Relaxed structures: Cs2AgCuO2

In Cs2AgCuO2, every Ag atom was replaced by Na, In or Au. Each began in the structure of Cs2AgCuO2, and the atoms and the lattice relaxed within its symmetry.

Cs2InCuO2 (C2/m), held on the lattice of Cs2AgCuO2, relaxed in PBEsol:
{"group": "C2/m", "cell": {"a": 10.761, "b": 5.804, "c": 5.236, "beta": 91.46}, "sites": [["Cs", "4i", 0.1873, 0, 0.2198], ["Cu", "2b", 0, 0.5, 0], ["In", "2d", 0, 0.5, 0.5], ["O", "4i", 0.1445, 0.5, 0.185]]}
